Tetragonal Lu12V3In2 from first principles

The starting structure is that of Lu12Fe3In2 (I4/mmm), with Fe replaced by V.

Method
VASP relaxed the atoms and the lattice in PBE, with PBE PAW potentials (V_pv, In_d, Lu_3), a 520 eV cutoff, Gaussian smearing of 0.1 eV and 4×4×4 k-points along the computed cell's own vectors. The spins are collinear and spin–orbit coupling is left out, so no moment has an orbital part. An atom's moment is the part within a sphere round it, so the atoms' moments needn't add up to the cell's. In a test, such moments on V to Ni lay typically 0.2 to 0.4 μB from measured ordered moments.

Computing times, on virtual CPUs of a shared server
Method | k-points | Work | Runs | Total CPU time
PBE (VASP) | 4×4×4 | 1 cell of 17 atoms, relaxed | 2 | 2 h
A total includes any relaxation, mostly from another method's geometry, and further runs for band edges, spin states, other properties or references, whose cells and meshes can differ.

The PBE formation energy is against the pure elements, each relaxed by the same method, and has no fitted corrections. In a test on known compounds, such values lay typically 0.05 eV per atom from measured enthalpies, and over 0.18 in one case of ten. It doesn't show whether the crystal is stable against other compounds.

Structure
The crystal is tetragonal (I4/mmm). Its 17-atom cell in fractional coordinates:
a, b, c = 8.302, 8.302, 8.302 Å; α, β, γ = 108.73°, 108.73°, 110.97°
V 0.3743 0.3743 0
V 0.6257 0.6257 0
V 0 0 0
In 0 0.5 0.5
In 0.5 0 0.5
Lu 0.3025 0.3025 0.6051
Lu 0.6975 0.6975 0.3949
Lu 0.6975 0.3025 0
Lu 0.3025 0.6975 0
Lu 0.196 0.4423 0.2463
Lu 0.804 0.5577 0.7537
Lu 0.196 0.9496 0.7537
Lu 0.9496 0.196 0.7537
Lu 0.804 0.0504 0.2463
Lu 0.0504 0.804 0.2463
Lu 0.4423 0.196 0.2463
Lu 0.5577 0.804 0.7537

Spin moments in μB, in the same order of atoms:
PBE: −0.32 −0.32 2.31 0.02 0.02 −0.02 −0.02 −0.02 −0.02 0.02 0.02 0.02 0.02 0.02 0.02 0.02 0.02

Results
Net spin moment of the 17-atom cell: PBE gives 2.01 μB
Formation energy: PBE gives −0.013 eV/atom
Volume: PBE gives 25.90 Å³ per atom

In PBE the state given has antiparallel spins that don't cancel, and no gap or one of under 0.1 eV. Its spins started with sizes of 2.5 μB on V. The crystal was relaxed from a start with parallel spins. No other order was tried, so the true one is left open. The relaxation kept the symmetry of the atoms and their starting spins. Any distortions of under 0.02 Å were then averaged out.